Crystal record: Ru2RhNi (P3m1)

Ru2RhNi was derived from Ru2IrNi (P3m1; itself made from Ru by substitution) by replacing Ir by Rh.

How was it computed?
The geometry is from PBE (VASP, 450 eV cutoff) under symmetry constraints. Values from the machine-learned potential PET-OMat-S follow a separate relaxation.

Computing times, on virtual CPUs of a shared server
Method | k-points | One run
PBE (VASP) | 16×16×5 | 3 min on 1 CPU
r2SCAN (VASP) | 16×16×5 | 9.5 min on 1 CPU
PET-OMat-S | n/a | under 1 s on 1 CPU
One run is the wall time to compute the 4-atom cell from scratch, at fixed geometry with those k-points, plus any analysis of its bands, orbitals and charges, which differs between methods.

The properties listed below are for a state with no moment on Ni. The plasma energy is the unscreened one, from the bands' slopes on the Fermi surface, which was sampled on a fine grid of its own, and not on the k-mesh. It is not the plasmon's energy, which is shifted by transitions between bands. Among metals that have been measured, Drude fits to optical data mostly come within 10% of such values for simple and noble metals. They are up to about 40% lower for transition metals and their compounds, and lower still for strongly correlated ones. The mean over directions is a root mean square. The product ρλ of resistivity and mean free path follows from the Fermi surface alone, which was sampled on a fine grid of its own, and not on the k-mesh. It assumes one mean free path λ for all electrons, and gives neither ρ nor λ by itself. The smaller it is, the less resistivity a thin film's or wire's surfaces add. As a guide to real films it is rough: among metals that have been measured, fits to resistivity against thickness match it for some, and are larger for most, at times tenfold. The mean over directions is a harmonic one.

What does the calculation predict?
Formation energy (eV/atom): PBE gives 0.041, PET-OMat-S gives 0.046
Volume per atom (Å³): PBE gives 13.26, PET-OMat-S gives 13.24
Drude plasma energy (mean over directions), in eV: PBE gives 6.26
Resistivity times mean free path, ρλ (mean over directions), in 10⁻¹⁶ Ω m²: PBE gives 5.63

It has no band gap in PBE, and the states at the Fermi level are mainly Ru d, Ni d and Rh d.

What is known of its stability?
At 0 K, PET-OMat-S finds no imaginary vibration in a supercell of 64 atoms. In PBE it is unstable against its elements.

Where are the atoms?
data_Ru2RhNi
_symmetry_space_group_name_H-M 'P3m1'
_symmetry_Int_Tables_number 156
_cell_length_a 2.7
_cell_length_b 2.7
_cell_length_c 8.397
_cell_angle_alpha 90
_cell_angle_beta 90
_cell_angle_gamma 120
loop_
_atom_site_label
_atom_site_fract_x
_atom_site_fract_y
_atom_site_fract_z
Ni1 0.3333 0.6667 0.3707
Ru1 0 0 0.1281
Ru2 0.3333 0.6667 0.8799
Rh1 0 0 0.6212